Co3RuPd4Si4 (I-42m)

This crystal was modelled from CoPdSi (P4/nmm) by replacing 25% of the Co by Ru in an ordered pattern.

The DFT code relaxed the cell in r2SCAN, with the DFT code's soft PAW datasets, plane waves to 500 eV, Gaussian smearing of 0.1 eV. A copy was also relaxed with the hybrid HSE06, PBEsol and the machine-learned potential PET-OMat-S.

Computing times, on virtual CPUs of a shared Intel Xeon server
Method | k-points | One run
r2SCAN | 7×7×7 | 2.8 min on 2 CPUs
PBEsol | 7×7×7 | 2.9 min on 1 CPU
r2SCAN+rVV10 | 7×7×7 | 3.2 min on 1 CPU
HSE06 | 7×7×7 | 2.6 min on 16 CPUs
HSE12s | 7×7×7 | 3.3 min on 16 CPUs
PET-OMat-S | n/a | under 1 s on 1 CPU
PBEsol+DMFT (w2dynamics) | 8×8×8 | not given
One run is the wall time to compute the 12-atom cell from scratch, at fixed geometry with those k-points, plus any analysis of its bands, orbitals and charges, which differs between methods. DMFT's k-points and times are for primitive cells, which can have fewer atoms, and one run covers its bands and all the iterations of its loop.

r2SCAN tends to overstate a metal's moments. HSE06 tends to make a metal's bands too wide and its moments too large, so a GGA is often nearer to measurement. The density of states is a broadened average over interpolated bands, and can be 20% or more from the value at the Fermi level itself. The spins were started parallel, and another order may lie lower.

Tetragonal, I-42m (No. 121), with a = 5.046 Å, c = 12.377 Å
Si 8i (0.256, 0.256, 0.1220)
Ru 2a (0, 0, 0)
Co 2b (0, 0, 1/2), 4c (0, 1/2, 0)
Pd 8i (0.243, 0.243, 0.3141)

Property | r2SCAN | HSE06 | PBEsol | PET-OMat-S
Formation energy (eV/atom) | −0.438 | −0.559 | −0.536 | −0.494
Spin moment per atom (μB) | 0.31 | 0.35 | 0.11 | n/a
Volume per atom (Å³) | 13.13 | 13.35 | 12.85 | 13.36
Bulk modulus (GPa) | n/a | n/a | 205 | 177
Density of states within 0.4 eV of E_F (states/eV per atom) | 0.56 | 0.25 | 0.87 | n/a
Shear modulus (GPa) | n/a | n/a | 58 | 50
Debye temperature from elasticity (K) | n/a | n/a | 367 | 343

It has no band gap in r2SCAN. It has none in HSE06 either. Dynamical mean-field theory (PBEsol+DMFT in w2dynamics; U = 7.3 eV and J = 0.88 eV on Co d; U = 4.7 eV and J = 0.62 eV on Ru d) describes the paramagnet at 600 K. Such results depend on U and J. The paramagnet is a Fermi liquid. It has a mass enhancement of 1.5 and no large unscreened d moment.

At 0 K, r2SCAN finds it unstable, with imaginary vibration at the zone centre (down to 197i cm⁻¹), though PBEsol finds no imaginary vibration at the zone centre.